Pb2RuO4 (I4/mmm)

This crystal was derived from Sr2RuO4 (I4/mmm) by replacing Sr by Pb.

PBE: plane-wave DFT (VASP), gave the structure
SevenNet-l3i5: machine-learned potential, relaxed for itself

Computing times, on virtual CPUs of a shared server
Method | k-points | One run
PBE (VASP) | 11×11×11 | not given
r2SCAN (GPAW) | 11×11×11 | 15 min on 8 CPUs
SevenNet-l3i5 | n/a | under 1 s on 1 CPU
One run is the wall time to compute the 7-atom cell from scratch, at fixed geometry with those k-points, plus any analysis of its bands, orbitals and charges, which differs between methods.

A machine-learned potential finds that this structure, once disturbed, distorts and gains at least 47 meV per atom. The density of states is a broadened average over interpolated bands, and can be 20% or more from the value at the Fermi level itself.

Method | Formation energy (eV/atom) | Volume per atom (Å³) | Density of states at E_F (states/eV per atom)
PBE | −0.970 | 14.30 | 0.54
SevenNet-l3i5 | −0.947 | 14.46 | n/a

It has no band gap in PBE, and the states at the Fermi level are mainly Ru d and O p.

At 0 K, SevenNet-l3i5 finds it unstable, with imaginary vibration at the zone centre (down to 68i cm⁻¹).

{"space_group": "I4/mmm (No. 139)", "abc_angstrom": [3.897, 3.897, 13.184], "angles": [90, 90, 90], "sites": [["O", "4e", 0, 0, 0.1588], ["O", "4c", 0, 0.5, 0], ["Pb", "4e", 0, 0, 0.3475], ["Ru", "2a", 0, 0, 0]]}